Relaxed structures: Zr2PdAu

In Zr2PdAu, every Pd atom was replaced by Li, Rh or Pt. Each began in the structure of Zr2PdAu, and the atoms and the lattice relaxed within its symmetry.

Zr2PdAu (P4/mmm), relaxed in GAM (VASP):
{"group": "P4/mmm", "cell": {"a": 4.409, "c": 4.036}, "sites": [["Au", "1c", 0.5, 0.5, 0], ["Pd", "1a", 0, 0, 0], ["Zr", "2e", 0, 0.5, 0.5]]}

Zr2PdAu (P4/mmm), relaxed in MS-PBEl (VASP):
{"group": "P4/mmm", "cell": {"a": 4.357, "c": 3.952}, "sites": [["Au", "1c", 0.5, 0.5, 0], ["Pd", "1a", 0, 0, 0], ["Zr", "2e", 0, 0.5, 0.5]]}

Zr2LiAu (P4/mmm), unstable to distortion according to a learned potential, relaxed in r2SCAN (our DFT code):
{"group": "P4/mmm", "cell": {"a": 4.238, "c": 4.21}, "sites": [["Au", "1c", 0.5, 0.5, 0], ["Li", "1a", 0, 0, 0], ["Zr", "2e", 0, 0.5, 0.5]]}

Zr2LiAu (P4/mmm), unstable to distortion according to a learned potential, relaxed in MS-PBEl (VASP):
{"group": "P4/mmm", "cell": {"a": 4.303, "c": 4.07}, "sites": [["Au", "1c", 0.5, 0.5, 0], ["Li", "1a", 0, 0, 0], ["Zr", "2e", 0, 0.5, 0.5]]}

Zr2RhAu (P4/mmm), relaxed in r2SCAN (our DFT code):
{"group": "P4/mmm", "cell": {"a": 4.437, "c": 3.776}, "sites": [["Au", "1c", 0.5, 0.5, 0], ["Rh", "1a", 0, 0, 0], ["Zr", "2e", 0, 0.5, 0.5]]}

Zr2RhAu (P4/mmm), relaxed in MS-PBEl (VASP):
{"group": "P4/mmm", "cell": {"a": 4.425, "c": 3.775}, "sites": [["Au", "1c", 0.5, 0.5, 0], ["Rh", "1a", 0, 0, 0], ["Zr", "2e", 0, 0.5, 0.5]]}

Zr2PtAu (P4/mmm), unstable to distortion according to a learned potential, relaxed in r2SCAN (our DFT code):
{"group": "P4/mmm", "cell": {"a": 4.423, "c": 3.877}, "sites": [["Au", "1c", 0.5, 0.5, 0], ["Pt", "1a", 0, 0, 0], ["Zr", "2e", 0, 0.5, 0.5]]}

Zr2PtAu (P4/mmm), unstable to distortion according to a learned potential, relaxed in MS-PBEl (VASP) (doubtful: it relaxed to a cell whose proportions differ from the given one's by over 8%):
{"group": "P4/mmm", "cell": {"a": 4.456, "c": 3.796}, "sites": [["Au", "1c", 0.5, 0.5, 0], ["Pt", "1a", 0, 0, 0], ["Zr", "2e", 0, 0.5, 0.5]]}

Zr2LiAu (P4/mmm), held on the lattice of Zr2PdAu, relaxed in PBEsol (our DFT code):
{"group": "P4/mmm", "cell": {"a": 4.276, "c": 3.998}, "sites": [["Au", "1c", 0.5, 0.5, 0], ["Li", "1a", 0, 0, 0], ["Zr", "2e", 0, 0.5, 0.5]]}

Zr2LiAu (P4/mmm), held on the lattice of Zr2PdAu, relaxed in r2SCAN (our DFT code):
{"group": "P4/mmm", "cell": {"a": 4.345, "c": 3.994}, "sites": [["Au", "1c", 0.5, 0.5, 0], ["Li", "1a", 0, 0, 0], ["Zr", "2e", 0, 0.5, 0.5]]}

Zr2LiAu (P4/mmm), held on the lattice of Zr2PdAu, relaxed in MS-PBEl (VASP):
{"group": "P4/mmm", "cell": {"a": 4.357, "c": 3.952}, "sites": [["Au", "1c", 0.5, 0.5, 0], ["Li", "1a", 0, 0, 0], ["Zr", "2e", 0, 0.5, 0.5]]}
